Relaxed structures: Sr4MgTi3O10

In Sr4MgTi3O10, every Ti atom was replaced by Cr, Zr or Hf. Each began in the structure of Sr4MgTi3O10, and the atoms and the lattice relaxed within its symmetry.

Sr4MgZr3O10 (I-4m2), held on the lattice of Sr4MgTi3O10, relaxed in PBEsol (VASP):
{"group": "I-4m2", "cell": {"a": 3.88, "c": 31.063}, "sites": [["Mg", "2d", 0, 0.5, 0.75], ["O", "4e", 0, 0, 0.0701], ["O", "4e", 0, 0, 0.2248], ["O", "4f", 0, 0.5, 0.0182], ["O", "4f", 0, 0.5, 0.146], ["O", "4f", 0, 0.5, 0.6538], ["Sr", "4e", 0, 0, 0.3063], ["Sr", "4e", 0, 0, 0.4336], ["Zr", "2a", 0, 0, 0], ["Zr", "4e", 0, 0, 0.1332]]}
